Relaxed structures: Hf2CuGa2

Films of Hf2CuGa2 with (100) faces were cut to different thicknesses. Each has the bulk's composition, and bare surfaces. Indices refer to the conventional cell of the ordered crystal (P4/mbm). The in-plane lattice was held at the bulk's, and all atoms relaxed.

Hf2CuGa2 (P4/mbm), relaxed in PBEsol (VASP):
{"group": "P4/mbm", "cell": {"a": 6.336, "c": 4.162}, "sites": [["Cu", "2b", 0, 0, 0.5], ["Ga", "4h", 0.1389, 0.3611, 0.5], ["Hf", "4g", 0.1678, 0.6678, 0]]}

The (100) surface of Hf2CuGa2 (P4/mbm), 6.3 Å film, relaxed in r2SCAN (VASP):
10
Lattice="6.3677 0 0 0 4.183 0 0 0 18.2917" pbc="T T F"
Ga 2.223 2.091 6.496
Hf 4.621 0 6.791
Cu 6.318 2.091 7.6
Ga 3.975 2.091 8.412
Hf 1.966 0 8.462
Hf 5.149 0 9.829
Ga 0.791 2.091 9.879
Cu 3.135 2.091 10.692
Hf 1.437 0 11.5
Ga 5.407 2.091 11.796

The (100) surface of Hf2CuGa2 (P4/mbm), 6.3 Å film, relaxed in PBEsol (VASP):
10
Lattice="6.3362 0 0 0 4.1617 0 0 0 18.2917" pbc="T T F"
Ga 2.184 2.081 6.5
Hf 4.618 0 6.816
Cu 6.285 2.081 7.611
Ga 3.949 2.081 8.414
Hf 1.972 0 8.486
Hf 5.14 0 9.805
Ga 0.781 2.081 9.877
Cu 3.117 2.081 10.681
Hf 1.45 0 11.476
Ga 5.352 2.081 11.792

The (100) surface of Hf2CuGa2 (P4/mbm), 9.5 Å film, relaxed in r2SCAN (VASP):
15
Lattice="6.3677 0 0 0 4.183 0 0 0 21.4588" pbc="T T F"
Ga 2.337 2.091 6.327
Hf 4.421 0 6.676
Cu 6.239 2.091 7.624
Hf 1.784 0 8.241
Ga 3.838 2.091 8.401
Hf 5.151 0 9.705
Ga 0.912 2.091 9.842
Cu 3.184 2.091 10.729
Ga 5.456 2.091 11.617
Hf 1.217 0 11.754
Ga 2.53 2.091 13.058
Hf 4.583 0 13.218
Cu 0.129 2.091 13.835
Hf 1.947 0 14.783
Ga 4.03 2.091 15.132

The (100) surface of Hf2CuGa2 (P4/mbm), 9.5 Å film, relaxed in PBEsol (VASP):
15
Lattice="6.3362 0 0 0 4.1617 0 0 0 21.4588" pbc="T T F"
Ga 2.283 2.081 6.357
Hf 4.428 0 6.714
Cu 6.218 2.081 7.628
Hf 1.806 0 8.282
Ga 3.828 2.081 8.411
Hf 5.126 0 9.711
Ga 0.904 2.081 9.847
Cu 3.168 2.081 10.729
Ga 5.432 2.081 11.612
Hf 1.21 0 11.747
Ga 2.508 2.081 13.048
Hf 4.531 0 13.177
Cu 0.118 2.081 13.831
Hf 1.908 0 14.745
Ga 4.053 2.081 15.102

The (100) surface of Hf2CuGa2 (P4/mbm), 12.7 Å film, relaxed in r2SCAN (VASP):
20
Lattice="6.3677 0 0 0 4.183 0 0 0 24.626" pbc="T T F"
Ga 2.47 2.091 6.203
Hf 4.425 0 6.665
Cu 6.158 2.091 7.63
Hf 1.667 0 8.012
Ga 3.739 2.091 8.425
Hf 5.199 0 9.661
Ga 1.082 2.091 9.751
Cu 3.326 2.091 10.826
Ga 5.659 2.091 11.547
Hf 1.296 0 11.705
Hf 4.48 0 12.921
Ga 2.475 2.091 13.079
Cu 0.142 2.091 13.8
Ga 4.266 2.091 14.875
Hf 2.015 0 14.965
Ga 0.555 2.091 16.201
Hf 4.851 0 16.614
Cu 2.974 2.091 16.996
Hf 1.241 0 17.961
Ga 5.654 2.091 18.423

The (100) surface of Hf2CuGa2 (P4/mbm), 12.7 Å film, relaxed in PBEsol (VASP):
20
Lattice="6.3362 0 0 0 4.1617 0 0 0 24.626" pbc="T T F"
Ga 2.366 2.081 6.295
Hf 4.441 0 6.696
Cu 6.208 2.081 7.632
Hf 1.775 0 8.17
Ga 3.806 2.081 8.419
Hf 5.173 0 9.67
Ga 1.016 2.081 9.797
Cu 3.26 2.081 10.795
Ga 5.574 2.081 11.569
Hf 1.23 0 11.718
Hf 4.398 0 12.908
Ga 2.406 2.081 13.057
Cu 0.092 2.081 13.831
Ga 4.184 2.081 14.829
Hf 2.005 0 14.956
Ga 0.638 2.081 16.207
Hf 4.943 0 16.456
Cu 3.04 2.081 16.994
Hf 1.272 0 17.93
Ga 5.534 2.081 18.331
